Hf3Fe6Sn2C (P-3m1)

Hf3Fe6Sn2C was modelled from Ti3Fe6Sn2C (P-3m1; itself made from TiFe2Sn by substitution) by replacing Ti by Hf.

Structure relaxed by PBEsol in the program Quantum ESPRESSO. Relaxed separately: the machine-learned potential PET-OMat-S and LAK (VASP).

Computing times, on virtual CPUs of a shared server
Method | k-points | One run
PBEsol (Quantum ESPRESSO) | 8×8×3 | 6.6 min on 8 CPUs
LAK (VASP) | 8×8×3 | not given
PET-OMat-S | n/a | under 1 s on 1 CPU
One run is the wall time to compute the 12-atom cell from scratch, at fixed geometry with those k-points, plus any analysis of its bands, orbitals and charges, which differs between methods.

A machine-learned potential finds that this structure, once disturbed, distorts and gains at least 229 meV per atom. The properties listed below are for a state with no moment on Fe. The formation energy's elemental references include diamond-cubic C.

Property | PBEsol | PET-OMat-S | LAK
Formation energy (eV/atom) | 0.115 | 0.157 | 0.682
Volume per atom (Å³) | 13.30 | 13.89 | 14.04

It has no band gap in PBEsol.

At 0 K, PET-OMat-S finds it unstable, with imaginary vibration at the zone centre (down to 290i cm⁻¹). In PBEsol it is unstable against its elements.

data_Hf3Fe6Sn2C
_symmetry_space_group_name_H-M 'P-3m1'
_symmetry_Int_Tables_number 164
_cell_length_a 4.258
_cell_length_b 4.258
_cell_length_c 10.166
_cell_angle_alpha 90
_cell_angle_beta 90
_cell_angle_gamma 120
loop_
_atom_site_label
_atom_site_fract_x
_atom_site_fract_y
_atom_site_fract_z
C1 0 0 0.5
Hf1 0.6667 0.3333 0.3489
Hf2 0 0 0
Fe1 0.6667 0.3333 0.0861
Fe2 0 0 0.2804
Fe3 0.3333 0.6667 0.4227
Sn1 0.3333 0.6667 0.1731